Relaxed structures: InGaZnO4

A uniaxial stress strained InGaZnO4 along [0001]. Positive strain is tensile. Indices refer to the conventional cell of the ordered crystal (R3m). The atoms and the rest of the lattice relaxed, so that the only stress is the imposed one.

InGaZnO4 (R3m), -1.5% uniaxial strain along [0001], relaxed in LDA:
{"group": "R3m", "cell": {"a": 3.295, "c": 25.102}, "sites": [["Ga", "3a", 0, 0, 0.7872], ["In", "3a", 0, 0, 0.0026], ["O", "3a", 0, 0, 0.1215], ["O", "3a", 0, 0, 0.2951], ["O", "3a", 0, 0, 0.711], ["O", "3a", 0, 0, 0.8644], ["Zn", "3a", 0, 0, 0.2181]]}

InGaZnO4 (R3m), -3% uniaxial strain along [0001], relaxed in LDA:
{"group": "R3m", "cell": {"a": 3.312, "c": 24.72}, "sites": [["Ga", "3a", 0, 0, 0.2127], ["In", "3a", 0, 0, 0.9976], ["O", "3a", 0, 0, 0.1349], ["O", "3a", 0, 0, 0.2893], ["O", "3a", 0, 0, 0.7047], ["O", "3a", 0, 0, 0.8782], ["Zn", "3a", 0, 0, 0.7825]]}

InGaZnO4 (R3m), -4.5% uniaxial strain along [0001], relaxed in LDA:
{"group": "R3m", "cell": {"a": 3.331, "c": 24.338}, "sites": [["Ga", "3a", 0, 0, 0.7874], ["In", "3a", 0, 0, 0.0021], ["O", "3a", 0, 0, 0.122], ["O", "3a", 0, 0, 0.2955], ["O", "3a", 0, 0, 0.7103], ["O", "3a", 0, 0, 0.8657], ["Zn", "3a", 0, 0, 0.2169]]}

InGaZnO4 (R3m), -4.5% uniaxial strain along [0001], other dimensions held, relaxed in LDA:
{"group": "R3m", "cell": {"a": 3.278, "c": 24.338}, "sites": [["Ga", "3a", 0, 0, 0.7874], ["In", "3a", 0, 0, 0.0021], ["O", "3a", 0, 0, 0.1218], ["O", "3a", 0, 0, 0.2952], ["O", "3a", 0, 0, 0.7106], ["O", "3a", 0, 0, 0.8656], ["Zn", "3a", 0, 0, 0.2173]]}
